Relaxed structures: TaSi2

In TaSi2, one Ta atom in 9 was replaced by Cr, Co or Pd. All runs used one cell of 27 atoms, in which the atoms and the lattice relaxed.

TaSi2 (started in P3112), relaxed in GAM (VASP):
{"group": "P6_422", "cell": {"a": 4.637, "c": 6.512}, "sites": [["Si", "6i", 0.1596, 0.3192, 0], ["Ta", "3c", 0, 0.5, "1/3"]]}

Cr substituting for Ta in TaSi2 (P3112), 1 in 9, relaxed in r2SCAN (our DFT code):
27
Lattice="2.3606 -4.1241 -6.5309 -4.7246 0 -6.5321 2.3606 4.1241 -6.5309" pbc="T T T"
Ta -1.196 -2.051 -15.263
Si 1.12 -0.653 -15.24
Si -1.12 0.668 -15.244
Si -2.32 -2.833 -13.072
Si -0.002 -1.336 -13.063
Ta 2.363 0 -13.063
Si -0.002 1.333 -13.063
Si -2.311 2.836 -13.052
Si -1.19 -3.497 -10.942
Ta 1.192 -2.051 -10.862
Si -1.124 -0.653 -10.885
Si 3.606 -0.644 -10.891
Si 1.116 0.668 -10.882
Ta -1.199 2.041 -10.863
Si 1.244 -3.485 -8.71
Ta -1.166 -2.083 -8.731
Si -3.554 -0.641 -8.663
Si 1.114 -0.644 -8.702
Si -1.175 0.627 -8.652
Ta 1.179 2.071 -8.684
Si -0.054 -1.288 -6.542
Cr -2.363 0.003 -6.532
Ta 2.357 0 -6.53
Si -0.045 1.291 -6.522
Ta 1.18 -2.053 -4.378
Si -1.172 -0.641 -4.401
Si 1.115 0.639 -4.352

Cr substituting for Ta in TaSi2 (P3112), 1 in 9, relaxed in PBEsol (our DFT code):
27
Lattice="2.3544 -4.1093 -6.5271 -4.7119 0 -6.5283 2.3544 4.1093 -6.5271" pbc="T T T"
Ta -1.192 -2.045 -15.253
Si 1.123 -0.654 -15.231
Si -1.123 0.668 -15.234
Si -2.317 -2.814 -13.065
Si -0.002 -1.338 -13.055
Ta 2.357 0.001 -13.055
Si -0.002 1.335 -13.055
Si -2.308 2.817 -13.045
Si -1.185 -3.479 -10.937
Ta 1.188 -2.045 -10.858
Si -1.127 -0.654 -10.879
Si 3.59 -0.646 -10.885
Si 1.119 0.668 -10.876
Ta -1.195 2.035 -10.857
Si 1.235 -3.468 -8.705
Ta -1.164 -2.074 -8.726
Si -3.542 -0.643 -8.657
Si 1.118 -0.646 -8.697
Ta 1.176 2.064 -8.681
Si -1.174 0.631 -8.645
Si -0.051 -1.292 -6.538
Cr -2.356 0.002 -6.528
Ta 2.35 0.001 -6.526
Si -0.041 1.295 -6.518
Ta 1.177 -2.046 -4.374
Si -1.171 -0.643 -4.399
Si 1.119 0.641 -4.349

Cr substituting for Ta in TaSi2 (P3112), 1 in 9, relaxed in GAM (VASP):
27
Lattice="2.2968 -3.9955 -6.4822 -4.5961 0 -6.4832 2.2968 3.9955 -6.4822" pbc="T T T"
Ta -1.16 -1.989 -15.144
Si 1.096 -0.635 -15.128
Si -1.1 0.647 -15.127
Si -2.259 -2.735 -12.977
Si -0.002 -1.313 -12.965
Ta 2.299 0.001 -12.968
Si -0.002 1.316 -12.965
Si -2.25 2.739 -12.954
Si -1.16 -3.374 -10.866
Ta 1.156 -1.989 -10.786
Si -1.099 -0.635 -10.802
Si 3.502 -0.632 -10.811
Si 1.097 0.647 -10.803
Ta -1.162 1.981 -10.782
Ta -1.138 -2.014 -8.666
Si 1.207 -3.371 -8.648
Si -3.454 -0.631 -8.594
Si 1.09 -0.632 -8.636
Si -1.141 0.621 -8.582
Ta 1.147 2.004 -8.624
Si -0.051 -1.256 -6.494
Cr -2.299 -0.001 -6.483
Ta 2.294 0.001 -6.479
Si -0.041 1.26 -6.471
Si -1.143 -0.631 -4.372
Ta 1.148 -1.991 -4.341
Si 1.089 0.624 -4.316

Cr substituting for Ta in TaSi2 (P3112), 1 in 9, relaxed in r2SCAN+rVV10 (our DFT code):
27
Lattice="2.3561 -4.1159 -6.5225 -4.7159 0 -6.5238 2.3561 4.1159 -6.5225" pbc="T T T"
Ta -1.195 -2.046 -15.244
Si 1.118 -0.652 -15.221
Si -1.119 0.668 -15.224
Si -2.316 -2.826 -13.056
Si -0.002 -1.336 -13.046
Ta 2.358 0 -13.046
Si -0.002 1.331 -13.046
Si -2.306 2.829 -13.035
Si -1.188 -3.489 -10.929
Si -1.123 -0.652 -10.871
Si 3.599 -0.642 -10.878
Si 1.114 0.668 -10.868
Ta 1.19 -2.046 -10.848
Ta -1.197 2.037 -10.849
Si 1.241 -3.478 -8.699
Ta -1.164 -2.079 -8.721
Si -3.547 -0.64 -8.652
Si 1.112 -0.642 -8.69
Ta 1.177 2.067 -8.673
Si -1.173 0.627 -8.641
Si -0.055 -1.287 -6.534
Cr -2.359 0.004 -6.523
Ta 2.353 0 -6.522
Si -0.045 1.289 -6.514
Ta 1.178 -2.049 -4.372
Si -1.17 -0.64 -4.395
Si 1.114 0.638 -4.347

Cr substituting for Ta in TaSi2 (P3112), 1 in 9, relaxed in HSE06 (our DFT code):
27
Lattice="2.3584 -4.1245 -6.518 -4.7221 0 -6.5199 2.3584 4.1245 -6.518" pbc="T T T"
Ta -1.201 -2.048 -15.239
Si 1.118 -0.652 -15.214
Si -1.12 0.671 -15.217
Si -2.319 -2.834 -13.05
Si -0.004 -1.345 -13.037
Ta 2.357 -0.001 -13.037
Si -0.004 1.336 -13.037
Si -2.307 2.838 -13.024
Si -1.186 -3.497 -10.926
Si -1.125 -0.652 -10.861
Si 3.601 -0.643 -10.871
Si 1.113 0.671 -10.858
Ta 1.194 -2.048 -10.836
Ta -1.203 2.037 -10.839
Si 1.24 -3.488 -8.694
Ta -1.163 -2.087 -8.717
Si 1.114 -0.643 -8.683
Ta 1.179 2.073 -8.663
Si -3.548 -0.642 -8.643
Si -1.179 0.628 -8.631
Si -0.059 -1.287 -6.533
Cr -2.362 0.007 -6.519
Ta 2.358 -0.001 -6.518
Si -0.046 1.29 -6.507
Ta 1.177 -2.052 -4.374
Si -1.176 -0.642 -4.396
Si 1.117 0.637 -4.343

Co substituting for Ta in TaSi2 (P3112), 1 in 9, relaxed in r2SCAN (our DFT code):
27
Lattice="2.3545 -4.1214 -6.5612 -4.7035 0 -6.5592 2.3545 4.1214 -6.5612" pbc="T T T"
Ta -1.178 -2.065 -15.309
Si 1.129 -0.661 -15.296
Si -1.117 0.676 -15.309
Si -2.323 -2.815 -13.134
Si 0.004 -1.28 -13.121
Ta 2.38 -0.002 -13.111
Si 0.004 1.282 -13.121
Si -2.309 2.815 -13.1
Si -1.156 -3.485 -10.975
Ta 1.186 -2.065 -10.933
Si -1.122 -0.661 -10.946
Si 3.602 -0.667 -10.932
Si 1.125 0.676 -10.933
Ta -1.162 2.068 -10.922
Ta -1.185 -2.053 -8.759
Si 1.109 -0.667 -8.751
Si 1.24 -3.464 -8.741
Si -3.516 -0.641 -8.717
Si -1.191 0.636 -8.706
Ta 1.185 2.063 -8.709
Si -0.038 -1.307 -6.58
Co -2.351 -0.011 -6.56
Ta 2.331 -0.002 -6.571
Si -0.025 1.306 -6.547
Ta 1.172 -2.058 -4.413
Si -1.186 -0.641 -4.403
Si 1.116 0.657 -4.38

Co substituting for Ta in TaSi2 (P3112), 1 in 9, relaxed in PBEsol (our DFT code):
27
Lattice="2.3485 -4.1065 -6.5587 -4.6903 0 -6.5563 2.3485 4.1065 -6.5587" pbc="T T T"
Ta -1.176 -2.057 -15.305
Si 1.131 -0.661 -15.29
Si -1.119 0.677 -15.303
Si -2.317 -2.796 -13.129
Si 0.004 -1.291 -13.116
Ta 2.374 -0.002 -13.106
Si 0.004 1.289 -13.116
Si -2.304 2.796 -13.095
Si -1.151 -3.468 -10.973
Ta 1.185 -2.057 -10.926
Si -1.123 -0.661 -10.942
Si 3.586 -0.667 -10.928
Si 1.128 0.677 -10.929
Ta -1.16 2.059 -10.916
Ta -1.179 -2.047 -8.757
Si 1.231 -3.45 -8.739
Si 1.113 -0.667 -8.747
Si -3.504 -0.642 -8.71
Si -1.189 0.638 -8.7
Ta 1.182 2.055 -8.706
Si -0.036 -1.311 -6.578
Co -2.344 -0.002 -6.557
Ta 2.326 -0.002 -6.569
Si -0.023 1.311 -6.544
Ta 1.169 -2.051 -4.41
Si -1.184 -0.642 -4.404
Si 1.119 0.657 -4.378

Co substituting for Ta in TaSi2 (P3112), 1 in 9, relaxed in GAM (VASP):
27
Lattice="2.2952 -3.9935 -6.5047 -4.5763 0 -6.4996 2.2952 3.9935 -6.5047" pbc="T T T"
Ta -1.144 -1.995 -15.183
Si 1.106 -0.638 -15.169
Si -1.089 0.654 -15.171
Si -2.248 -2.725 -13.023
Si 0.009 -1.291 -13.006
Ta 2.314 -0.001 -13.004
Si 0.009 1.291 -13.006
Si -2.237 2.725 -12.985
Si -1.128 -3.368 -10.888
Ta 1.163 -1.995 -10.829
Si -1.087 -0.638 -10.843
Si 3.505 -0.644 -10.843
Si 1.108 0.654 -10.841
Ta -1.134 1.993 -10.819
Si 1.202 -3.358 -8.673
Ta -1.142 -2 -8.688
Si 1.09 -0.644 -8.67
Si -3.425 -0.632 -8.629
Si -1.149 0.625 -8.619
Ta 1.153 1.999 -8.635
Si -0.039 -1.268 -6.522
Co -2.286 0.002 -6.501
Ta 2.281 -0.001 -6.508
Si -0.028 1.268 -6.485
Ta 1.147 -1.995 -4.372
Si -1.146 -0.632 -4.374
Si 1.098 0.635 -4.335

Co substituting for Ta in TaSi2 (P3112), 1 in 9, relaxed in r2SCAN+rVV10 (our DFT code):
27
Lattice="2.3499 -4.1126 -6.5533 -4.6941 0 -6.5512 2.3499 4.1126 -6.5533" pbc="T T T"
Ta -1.177 -2.061 -15.291
Si 1.127 -0.66 -15.277
Si -1.116 0.675 -15.29
Si -2.318 -2.809 -13.119
Si 0.004 -1.282 -13.105
Ta 2.375 -0.003 -13.096
Si 0.004 1.279 -13.105
Si -2.304 2.807 -13.085
Si -1.154 -3.477 -10.961
Ta 1.184 -2.061 -10.92
Si -1.119 -0.66 -10.933
Si 3.594 -0.666 -10.919
Si 1.124 0.675 -10.92
Ta -1.16 2.064 -10.909
Si 1.237 -3.457 -8.731
Ta -1.183 -2.049 -8.748
Si 1.107 -0.666 -8.74
Si -3.509 -0.64 -8.706
Si -1.188 0.636 -8.696
Ta 1.183 2.058 -8.698
Si -0.038 -1.305 -6.572
Co -2.346 -0.001 -6.552
Ta 2.327 -0.003 -6.563
Si -0.025 1.304 -6.539
Ta 1.169 -2.054 -4.407
Si -1.183 -0.64 -4.398
Si 1.115 0.656 -4.375

Co substituting for Ta in TaSi2 (P3112), 1 in 9, relaxed in HSE06 (our DFT code):
27
Lattice="2.355 -4.124 -6.5443 -4.7071 0 -6.5433 2.355 4.124 -6.5443" pbc="T T T"
Ta -1.176 -2.073 -15.261
Si 1.13 -0.659 -15.257
Si -1.122 0.675 -15.272
Si -2.333 -2.817 -13.104
Si 0.002 -1.271 -13.088
Ta 2.382 -0.003 -13.076
Si 0.002 1.275 -13.088
Si -2.318 2.816 -13.065
Si -1.161 -3.485 -10.943
Ta 1.18 -2.073 -10.915
Si -1.126 -0.659 -10.919
Si 3.6 -0.672 -10.898
Si 1.125 0.675 -10.904
Ta -1.159 2.078 -10.9
Si 1.236 -3.463 -8.722
Ta -1.193 -2.046 -8.732
Si 1.111 -0.672 -8.734
Si -3.522 -0.641 -8.698
Si -1.19 0.639 -8.688
Ta 1.185 2.063 -8.686
Si -0.033 -1.308 -6.567
Ta 2.329 -0.003 -6.556
Co -2.353 -0.014 -6.544
Si -0.018 1.307 -6.528
Ta 1.171 -2.061 -4.402
Si -1.185 -0.641 -4.389
Si 1.12 0.661 -4.367

Pd substituting for Ta in TaSi2 (P3112), 1 in 9, relaxed in r2SCAN (our DFT code):
27
Lattice="2.3683 -4.134 -6.6095 -4.7292 0 -6.6069 2.3683 4.134 -6.6095" pbc="T T T"
Ta -1.185 -2.077 -15.42
Si 1.137 -0.675 -15.398
Si -1.126 0.681 -15.415
Si 0.005 -1.257 -13.217
Ta 2.393 -0.006 -13.205
Si 0.005 1.251 -13.217
Si -1.197 -3.484 -10.978
Ta 1.194 -2.077 -11.015
Si -1.127 -0.675 -11.037
Si 3.617 -0.675 -11.01
Si 1.136 0.681 -11.02
Ta -1.159 2.091 -11.014
Si 1.237 -3.464 -8.798
Ta -1.199 -2.043 -8.811
Si -3.565 -0.651 -8.839
Si 1.122 -0.675 -8.818
Si -1.162 0.65 -8.847
Ta 1.194 2.059 -8.774
Si 2.342 -2.788 -6.636
Si 0.023 -1.352 -6.639
Pd -2.363 0.018 -6.608
Ta 2.346 -0.006 -6.623
Si 0.029 1.346 -6.583
Si 2.347 2.782 -6.579
Ta 1.176 -2.075 -4.445
Si -1.162 -0.651 -4.376
Si 1.134 0.67 -4.42

Pd substituting for Ta in TaSi2 (P3112), 1 in 9, relaxed in PBEsol (our DFT code):
27
Lattice="2.3612 -4.1198 -6.602 -4.7135 0 -6.5989 2.3612 4.1198 -6.602" pbc="T T T"
Ta -1.179 -2.071 -15.402
Si 1.139 -0.673 -15.382
Si -1.126 0.68 -15.398
Si 0.006 -1.263 -13.202
Ta 2.387 -0.007 -13.19
Si 0.006 1.259 -13.202
Si -1.189 -3.467 -10.971
Ta 1.191 -2.071 -11.002
Si -1.127 -0.673 -11.022
Si 3.6 -0.675 -10.998
Si 1.138 0.68 -11.006
Ta -1.156 2.083 -11.001
Si 1.228 -3.45 -8.788
Ta -1.194 -2.037 -8.801
Si -3.552 -0.653 -8.825
Si 1.125 -0.675 -8.807
Si -1.16 0.653 -8.831
Ta 1.19 2.053 -8.763
Si 2.339 -2.774 -6.625
Si 0.019 -1.352 -6.629
Pd -2.355 0.016 -6.6
Ta 2.339 -0.007 -6.615
Si 0.025 1.346 -6.578
Si 2.345 2.768 -6.574
Ta 1.174 -2.067 -4.44
Si -1.158 -0.653 -4.375
Si 1.136 0.67 -4.415

Pd substituting for Ta in TaSi2 (P3112), 1 in 9, relaxed in GAM (VASP):
27
Lattice="2.3072 -4.0079 -6.5499 -4.5977 0 -6.5438 2.3072 4.0079 -6.5499" pbc="T T T"
Ta -1.148 -2.006 -15.285
Si 1.112 -0.646 -15.266
Si -1.092 0.657 -15.273
Si 0.011 -1.256 -13.096
Ta 2.326 -0.006 -13.09
Si 0.011 1.251 -13.096
Si -2.294 2.704 -13.073
Si -1.157 -3.369 -10.896
Ta 1.17 -2.006 -10.907
Si -1.09 -0.646 -10.926
Si 3.519 -0.65 -10.915
Si 1.115 0.657 -10.918
Ta -1.13 2.014 -10.908
Si 1.194 -3.358 -8.723
Ta -1.155 -1.994 -8.734
Si -3.474 -0.639 -8.745
Si 1.101 -0.65 -8.732
Si -1.128 0.639 -8.746
Ta 1.159 2 -8.695
Si 2.297 -2.713 -6.57
Si 0.009 -1.304 -6.569
Ta 2.294 -0.006 -6.558
Pd -2.296 0.008 -6.546
Si 0.016 1.295 -6.527
Ta 1.154 -2.008 -4.403
Si 1.118 0.65 -4.375
Si -1.118 -0.639 -4.346

Pd substituting for Ta in TaSi2 (P3112), 1 in 9, relaxed in r2SCAN+rVV10 (our DFT code):
27
Lattice="2.3637 -4.1247 -6.602 -4.7187 0 -6.5989 2.3637 4.1247 -6.602" pbc="T T T"
Ta -1.181 -2.073 -15.401
Si 1.136 -0.673 -15.38
Si -1.123 0.68 -15.397
Si 0.006 -1.257 -13.202
Ta 2.389 -0.006 -13.19
Si 0.006 1.251 -13.202
Si -1.193 -3.475 -10.966
Ta 1.193 -2.073 -11.002
Si -1.124 -0.673 -11.024
Si 3.61 -0.674 -10.997
Si 1.135 0.68 -11.007
Ta -1.156 2.086 -11.001
Si 1.234 -3.456 -8.787
Ta -1.196 -2.039 -8.8
Si 1.121 -0.674 -8.808
Si -3.557 -0.65 -8.829
Si -1.16 0.65 -8.836
Ta 1.192 2.054 -8.763
Si 2.338 -2.781 -6.628
Si 0.022 -1.349 -6.631
Pd -2.358 0.017 -6.6
Ta 2.341 -0.006 -6.615
Si 0.028 1.343 -6.575
Si 2.344 2.775 -6.572
Ta 1.175 -2.07 -4.44
Si -1.159 -0.65 -4.371
Si 1.133 0.669 -4.416

Pd substituting for Ta in TaSi2 (P3112), 1 in 9, relaxed in HSE06 (our DFT code):
27
Lattice="2.3688 -4.1356 -6.5977 -4.7279 0 -6.5942 2.3688 4.1356 -6.5977" pbc="T T T"
Ta -1.183 -2.082 -15.386
Si 1.14 -0.675 -15.368
Si -1.124 0.68 -15.387
Si 0.006 -1.258 -13.193
Ta 2.397 -0.005 -13.18
Si 0.006 1.255 -13.193
Si -1.195 -3.486 -10.956
Ta 1.196 -2.082 -11
Si -1.128 -0.675 -11.018
Si 3.616 -0.678 -10.987
Si 1.137 0.68 -10.999
Ta -1.155 2.098 -10.992
Si 1.236 -3.464 -8.783
Ta -1.201 -2.038 -8.796
Si 1.125 -0.678 -8.804
Si -3.562 -0.649 -8.823
Si -1.161 0.65 -8.832
Ta 1.197 2.058 -8.757
Si 2.342 -2.788 -6.623
Si 0.023 -1.353 -6.628
Pd -2.362 0.015 -6.595
Ta 2.344 -0.005 -6.612
Si 0.03 1.347 -6.571
Si 2.349 2.782 -6.567
Ta 1.175 -2.078 -4.437
Si -1.162 -0.649 -4.368
Si 1.136 0.671 -4.411
